Computed properties of Ti6AlSn (P4/mmm)

This crystal was modelled from Sc6AlSn (P4/mmm) by replacing Sc by Ti.

How was it computed?
r2SCAN: meta-GGA DFT (our DFT code), gave the structure
HSE06: hybrid DFT (our DFT code), at the r2SCAN geometry
PBEsol: plane-wave DFT (our DFT code), relaxed for itself
PET-OMAD-S: machine-learned potential, relaxed for itself

Computing times, on virtual CPUs of a shared AMD EPYC server
Method | k-points | One run
r2SCAN (our DFT code) | 9×9×5 | 49 s on 1 CPU
PBEsol (our DFT code) | 9×9×5 | 24 s on 1 CPU
SCAN (VASP) | 9×9×5 | not given
HSE06 (our DFT code) | 7×7×4 | 50 s on 4 CPUs
PET-OMAD-S | n/a | 1.3 s on 1 CPU
One run is the wall time to compute the 8-atom cell from scratch, at fixed geometry with those k-points, plus any analysis of its bands, orbitals and charges, which differs between methods.

HSE06 tends to make a metal's bands too wide and its moments too large, so a GGA is often nearer to measurement. The density of states is a broadened average over interpolated bands, and can be 20% or more from the value at the Fermi level itself.

Where are the atoms?
Tetragonal, P4/mmm (No. 123), with a = 4.037 Å, c = 8.437 Å
Al 1c (1/2, 1/2, 0)
Ti 1a (0, 0, 0), 1b (0, 0, 1/2), 4i (0, 1/2, 0.238)
Sn 1d (1/2, 1/2, 1/2)

What does the calculation predict?
Property | r2SCAN | HSE06 | PBEsol | PET-OMAD-S
Formation energy (eV/atom) | −0.285 | n/a | −0.296 | −0.291
Volume per atom (Å³) | 17.19 | n/a | 16.70 | 16.73
Bulk modulus (GPa) | n/a | n/a | 121 | 106
Density of states at E_F (states/eV per atom) | 1.08 | 0.77 | 1.08 | n/a
Shear modulus (GPa) | n/a | n/a | 62 | 36
Debye temperature from elasticity (K) | n/a | n/a | 442 | 338
Highest phonon at Γ (cm⁻¹) | n/a | n/a | 303 | 302

It has no band gap in r2SCAN, and the states at the Fermi level are mainly Ti d. It has none in HSE06 either.

What is known of its stability?
At 0 K, PBEsol finds an imaginary vibration in a supercell of 576 atoms, which may only come from too few k-points.